Relaxed structures: Zn5Se4Te

Biaxial strain was applied to Zn5Se4Te in the (100) plane. Positive strain is tensile. Indices refer to the conventional cell of the ordered crystal (I-4m2). On the cubic axes of the simpler crystal in which Se and Te aren't told apart, (100) is of the type {110}. The atoms and the rest of the lattice relaxed, so that the only stress is the imposed one.

Zn5Se4Te (I-4m2), -2% biaxial strain in the (100) plane, relaxed in PBE (VASP):
{"group": "Imm2", "cell": {"a": 4.045, "b": 4.19, "c": 28.463}, "sites": [["Se", "2a", 0, 0, 0.0477], ["Se", "2a", 0, 0, 0.451], ["Se", "2a", 0, 0, 0.6445], ["Se", "2a", 0, 0, 0.8542], ["Te", "2a", 0, 0, 0.2494], ["Zn", "2b", 0, 0.5, 0.0006], ["Zn", "2b", 0, 0.5, 0.1944], ["Zn", "2b", 0, 0.5, 0.4039], ["Zn", "2b", 0, 0.5, 0.5973], ["Zn", "2b", 0, 0.5, 0.8069]]}

Zn5Se4Te (I-4m2), -1% biaxial strain in the (100) plane, relaxed in PBE (VASP):
{"group": "Imm2", "cell": {"a": 4.086, "b": 4.157, "c": 28.754}, "sites": [["Se", "2a", 0, 0, 0.0481], ["Se", "2a", 0, 0, 0.4513], ["Se", "2a", 0, 0, 0.6449], ["Se", "2a", 0, 0, 0.8545], ["Te", "2a", 0, 0, 0.2497], ["Zn", "2b", 0, 0.5, 0.0003], ["Zn", "2b", 0, 0.5, 0.1942], ["Zn", "2b", 0, 0.5, 0.4036], ["Zn", "2b", 0, 0.5, 0.597], ["Zn", "2b", 0, 0.5, 0.8065]]}

Zn5Se4Te (I-4m2), +1% biaxial strain in the (100) plane, relaxed in PBE (VASP):
{"group": "Imm2", "cell": {"a": 4.099, "b": 4.168, "c": 29.334}, "sites": [["Se", "2a", 0, 0, 0.0482], ["Se", "2a", 0, 0, 0.4513], ["Se", "2a", 0, 0, 0.6451], ["Se", "2a", 0, 0, 0.8544], ["Te", "2a", 0, 0, 0.2497], ["Zn", "2b", 0, 0.5, 0.0002], ["Zn", "2b", 0, 0.5, 0.1943], ["Zn", "2b", 0, 0.5, 0.4034], ["Zn", "2b", 0, 0.5, 0.597], ["Zn", "2b", 0, 0.5, 0.8063]]}

Zn5Se4Te (I-4m2), +2% biaxial strain in the (100) plane, relaxed in PBE (VASP):
{"group": "Imm2", "cell": {"a": 4.074, "b": 4.21, "c": 29.625}, "sites": [["Se", "2a", 0, 0, 0.048], ["Se", "2a", 0, 0, 0.4511], ["Se", "2a", 0, 0, 0.645], ["Se", "2a", 0, 0, 0.8542], ["Te", "2a", 0, 0, 0.2495], ["Zn", "2b", 0, 0.5, 0.0004], ["Zn", "2b", 0, 0.5, 0.1946], ["Zn", "2b", 0, 0.5, 0.4036], ["Zn", "2b", 0, 0.5, 0.5973], ["Zn", "2b", 0, 0.5, 0.8064]]}

Zn5Se4Te (I-4m2), +2% biaxial strain in the (100) plane, other dimensions held, relaxed in PBE (VASP):
{"group": "Imm2", "cell": {"a": 4.127, "b": 4.21, "c": 29.625}, "sites": [["Se", "2a", 0, 0, 0.0482], ["Se", "2a", 0, 0, 0.4513], ["Se", "2a", 0, 0, 0.6451], ["Se", "2a", 0, 0, 0.8544], ["Te", "2a", 0, 0, 0.2497], ["Zn", "2b", 0, 0.5, 0.0002], ["Zn", "2b", 0, 0.5, 0.1944], ["Zn", "2b", 0, 0.5, 0.4034], ["Zn", "2b", 0, 0.5, 0.5971], ["Zn", "2b", 0, 0.5, 0.8062]]}
